Relaxed structures: Ni3Fe

The outermost plane of Ni on both faces of a (111) film of Ni3Fe was replaced by Co, Pd or Pt. The film has 16 atoms in its cell. They relaxed, at the in-plane lattice that an earlier step gave it.

A (111) film of Ni3Fe, about 8 Å thick, spin-polarized, relaxed in PBE (VASP):
16
Lattice="5.0082 0 0 -2.5041 4.3372 0 0 0 19.1339" pbc="T T F"
Ni 0 1.454 6.529
Ni -1.245 3.61 6.529
Ni 1.245 3.61 6.529
Fe 2.504 1.446 6.552
Fe 0 2.891 8.488
Ni 1.249 0.721 8.554
Ni 3.76 0.721 8.554
Ni 2.504 2.896 8.554
Fe 0 0 10.645
Ni -1.249 2.171 10.58
Ni 1.249 2.171 10.58
Ni 0 4.333 10.58
Ni 0 1.438 12.605
Fe 2.504 1.446 12.582
Ni -1.259 3.618 12.605
Ni 1.259 3.618 12.605

A (111) film of Ni3Fe, about 8 Å thick, with Co for the outermost Ni, spin-polarized, relaxed in PBE (VASP):
16
Lattice="5.0082 0 0 -2.5041 4.3372 0 0 0 19.0768" pbc="T T F"
Co 0 1.44 6.503
Fe 2.504 1.446 6.507
Co -1.257 3.617 6.503
Co 1.257 3.617 6.503
Ni 1.257 0.726 8.513
Ni 3.751 0.726 8.513
Fe 0 2.891 8.465
Ni 2.504 2.886 8.513
Fe 0 0 10.612
Ni 2.504 0.006 10.564
Ni 1.257 2.166 10.564
Ni 3.751 2.166 10.564
Fe 2.504 1.446 12.569
Co 0 1.451 12.574
Co -1.247 3.612 12.574
Co 1.247 3.612 12.574

A (111) film of Ni3Fe, about 8 Å thick, with Pd for the outermost Ni, spin-polarized, relaxed in PBE (VASP):
16
Lattice="5.0082 0 0 -2.5041 4.3372 0 0 0 19.0768" pbc="T T F"
Pd 0 1.446 6.24
Pd -1.252 3.614 6.24
Pd 1.252 3.614 6.24
Fe 2.504 1.446 6.571
Fe 0 2.891 8.429
Ni 1.242 0.717 8.54
Ni 3.766 0.717 8.54
Ni 2.504 2.903 8.54
Ni -1.242 2.175 10.537
Ni 1.242 2.175 10.537
Ni 0 4.325 10.537
Fe 0 0 10.648
Fe 2.504 1.446 12.506
Pd 0 1.445 12.837
Pd -1.252 3.615 12.837
Pd 1.252 3.615 12.837

A (111) film of Ni3Fe, about 8 Å thick, with Pt for the outermost Ni, spin-polarized, relaxed in PBE (VASP):
16
Lattice="5.0082 0 0 -2.5041 4.3372 0 0 0 19.0768" pbc="T T F"
Pt 0 1.447 6.285
Pt -1.251 3.614 6.285
Pt 1.251 3.614 6.285
Fe 2.504 1.446 6.398
Ni 1.256 0.725 8.535
Ni 3.753 0.725 8.535
Fe 0 2.891 8.481
Ni 2.504 2.887 8.535
Ni 2.504 0.004 10.541
Ni 1.256 2.167 10.541
Ni 3.753 2.167 10.541
Fe 0 0 10.596
Fe 2.504 1.446 12.678
Pt 0 1.444 12.792
Pt -1.253 3.615 12.792
Pt 1.253 3.615 12.792
